Relaxed structures: La2NiVO6

Hydrostatic pressure was applied to La2NiVO6. The atoms and the lattice relaxed at each pressure.

La2NiVO6 (R-3), spin-polarized, relaxed in r2SCAN:
{"group": "R-3", "cell": {"a": 5.545, "c": 13.305}, "sites": [["La", "6c", 0, 0, 0.2496], ["Ni", "3a", 0, 0, 0], ["O", "18f", 0.0129, 0.4402, 0.2489], ["V", "3b", 0, 0, 0.5]]}

La2NiVO6 (R-3), spin-polarized, relaxed in r2SCAN+rVV10:
{"group": "R-3", "cell": {"a": 5.527, "c": 13.255}, "sites": [["La", "6c", 0, 0, 0.2494], ["Ni", "3a", 0, 0, 0], ["O", "18f", 0.0123, 0.4412, 0.249], ["V", "3b", 0, 0, 0.5]]}

La2NiVO6 (R-3), at 1.5 GPa, spin-polarized, relaxed in r2SCAN:
{"group": "R-3", "cell": {"a": 5.53, "c": 13.265}, "sites": [["La", "6c", 0, 0, 0.2495], ["Ni", "3a", 0, 0, 0], ["O", "18f", 0.0126, 0.4407, 0.249], ["V", "3b", 0, 0, 0.5]]}

La2NiVO6 (R-3), at 1.5 GPa, spin-polarized, relaxed in PBEsol:
{"group": "R-3", "cell": {"a": 5.507, "c": 13.068}, "sites": [["La", "6c", 0, 0, 0.2491], ["Ni", "3a", 0, 0, 0], ["O", "18f", 0.0141, 0.4384, 0.2492], ["V", "3b", 0, 0, 0.5]]}

La2NiVO6 (R-3), at 1.5 GPa, spin-polarized, relaxed in r2SCAN+rVV10:
{"group": "R-3", "cell": {"a": 5.513, "c": 13.218}, "sites": [["La", "6c", 0, 0, 0.2494], ["Ni", "3a", 0, 0, 0], ["O", "18f", 0.012, 0.4416, 0.249], ["V", "3b", 0, 0, 0.5]]}

La2NiVO6 (R-3), at 3 GPa, spin-polarized, relaxed in r2SCAN:
{"group": "R-3", "cell": {"a": 5.516, "c": 13.227}, "sites": [["La", "6c", 0, 0, 0.2494], ["Ni", "3a", 0, 0, 0], ["O", "18f", 0.0123, 0.4412, 0.249], ["V", "3b", 0, 0, 0.5]]}

La2NiVO6 (R-3), at 3 GPa, spin-polarized, relaxed in PBEsol:
{"group": "R-3", "cell": {"a": 5.493, "c": 13.03}, "sites": [["La", "6c", 0, 0, 0.249], ["Ni", "3a", 0, 0, 0], ["O", "18f", 0.0137, 0.4388, 0.2493], ["V", "3b", 0, 0, 0.5]]}

La2NiVO6 (R-3), at 3 GPa, spin-polarized, relaxed in r2SCAN+rVV10:
{"group": "R-3", "cell": {"a": 5.5, "c": 13.181}, "sites": [["La", "6c", 0, 0, 0.2493], ["Ni", "3a", 0, 0, 0], ["O", "18f", 0.0117, 0.4421, 0.2491], ["V", "3b", 0, 0, 0.5]]}

La2NiVO6 (R-3), at 4.5 GPa, spin-polarized, relaxed in r2SCAN:
{"group": "R-3", "cell": {"a": 5.503, "c": 13.191}, "sites": [["La", "6c", 0, 0, 0.2494], ["Ni", "3a", 0, 0, 0], ["O", "18f", 0.0119, 0.4417, 0.2491], ["V", "3b", 0, 0, 0.5]]}

La2NiVO6 (R-3), at 4.5 GPa, spin-polarized, relaxed in PBEsol:
{"group": "R-3", "cell": {"a": 5.48, "c": 12.993}, "sites": [["La", "6c", 0, 0, 0.2489], ["Ni", "3a", 0, 0, 0], ["O", "18f", 0.0133, 0.4392, 0.2493], ["V", "3b", 0, 0, 0.5]]}

La2NiVO6 (R-3), at 4.5 GPa, spin-polarized, relaxed in r2SCAN+rVV10:
{"group": "R-3", "cell": {"a": 5.487, "c": 13.147}, "sites": [["La", "6c", 0, 0, 0.2492], ["Ni", "3a", 0, 0, 0], ["O", "18f", 0.0114, 0.4425, 0.2491], ["V", "3b", 0, 0, 0.5]]}
